Relaxed structures: In2Ga3As5

In In2Ga3As5, every In atom was replaced by Al or Sb. Each began in the structure of In2Ga3As5, and the atoms and the lattice relaxed within its symmetry.

Sb2Ga3As5 (Cm), unstable to distortion according to a learned potential, relaxed in LDA (CP2K) (doubtful: the cells may differ in a second way, such as a distortion that only some of them made, so their differences needn't come from the stated change):
{"group": "Cm", "cell": {"a": 6.777, "b": 3.928, "c": 17.996, "beta": 91.08}, "sites": [["As", "2a", 0.1285, 0.5, 0.0448], ["As", "2a", 0.267, 0, 0.4594], ["As", "2a", 0.2755, 0, 0.6793], ["As", "2a", 0.2993, 0, 0.2334], ["As", "2a", 0.4533, 0.5, 0.8623], ["Ga", "2a", 0.1306, 0.5, 0.1816], ["Ga", "2a", 0.2849, 0, 0.8171], ["Ga", "2a", 0.46, 0.5, 0.9993], ["Sb", "2a", 0.0954, 0.5, 0.3755], ["Sb", "2a", 0.1053, 0.5, 0.5973]]}
